Relaxed structures: SiGe11

In SiGe11, one Si atom in 4 was replaced by Ga, In or Tl. All runs used one cell of 48 atoms, in which the atoms and the lattice relaxed.

Ga substituting for Si in SiGe11 (P3m1), 1 in 4, relaxed in PBE:
{"group": "P3m1", "cell": {"a": 8.08, "c": 19.991}, "sites": [["Ga", "1a", 0, 0, 0.3128], ["Ge", "1a", 0, 0, 0.1896], ["Ge", "1a", 0, 0, 0.5183], ["Ge", "1a", 0, 0, 0.6436], ["Ge", "1a", 0, 0, 0.8553], ["Ge", "1a", 0, 0, 0.9804], ["Ge", "1c", "2/3", "1/3", 0.0231], ["Ge", "1c", "2/3", "1/3", 0.1487], ["Ge", "1c", "2/3", "1/3", 0.3508], ["Ge", "1c", "2/3", "1/3", 0.4767], ["Ge", "1c", "2/3", "1/3", 0.6874], ["Ge", "1c", "2/3", "1/3", 0.8123], ["Ge", "3d", 0.0015, 0.5008, 0.191], ["Ge", "3d", 0.1661, 0.3322, 0.1468], ["Ge", "3d", 0.1664, 0.3327, 0.6871], ["Ge", "3d", 0.1664, 0.3329, 0.8123], ["Ge", "3d", 0.1671, 0.3342, 0.3518], ["Ge", "3d", 0.1674, 0.3349, 0.0221], ["Ge", "3d", 0.1679, 0.3359, 0.4765], ["Ge", "3d", 0.5001, 0.0002, 0.8546], ["Ge", "3d", 0.5001, 0.0002, 0.5201], ["Ge", "3d", 0.5002, 0.0003, 0.6449], ["Ge", "3d", 0.5003, 0.0006, 0.9796], ["Si", "3d", 0.004, 0.502, 0.3136]]}

Tl substituting for Si in SiGe11 (P3m1), 1 in 4, spin-polarized, relaxed in PBE:
{"group": "P3m1", "cell": {"a": 8.127, "c": 20.095}, "sites": [["Ge", "1a", 0, 0, 0.1803], ["Ge", "1a", 0, 0, 0.5183], ["Ge", "1a", 0, 0, 0.6438], ["Ge", "1a", 0, 0, 0.8552], ["Ge", "1a", 0, 0, 0.9804], ["Ge", "1c", "2/3", "1/3", 0.0219], ["Ge", "1c", "2/3", "1/3", 0.1478], ["Ge", "1c", "2/3", "1/3", 0.3523], ["Ge", "1c", "2/3", "1/3", 0.4782], ["Ge", "1c", "2/3", "1/3", 0.6884], ["Ge", "1c", "2/3", "1/3", 0.8127], ["Ge", "3d", 0.0012, 0.5006, 0.1898], ["Ge", "3d", 0.166, 0.3319, 0.6875], ["Ge", "3d", 0.1661, 0.3322, 0.8124], ["Ge", "3d", 0.1682, 0.3363, 0.1444], ["Ge", "3d", 0.1684, 0.3368, 0.0199], ["Ge", "3d", 0.1697, 0.3393, 0.4795], ["Ge", "3d", 0.1771, 0.3542, 0.3561], ["Ge", "3d", 0.5001, 0.0001, 0.8535], ["Ge", "3d", 0.5004, 0.0008, 0.6469], ["Ge", "3d", 0.5006, 0.0012, 0.9782], ["Ge", "3d", 0.501, 0.002, 0.5225], ["Si", "3d", 0.0019, 0.501, 0.3125], ["Tl", "1a", 0, 0, 0.3107]]}
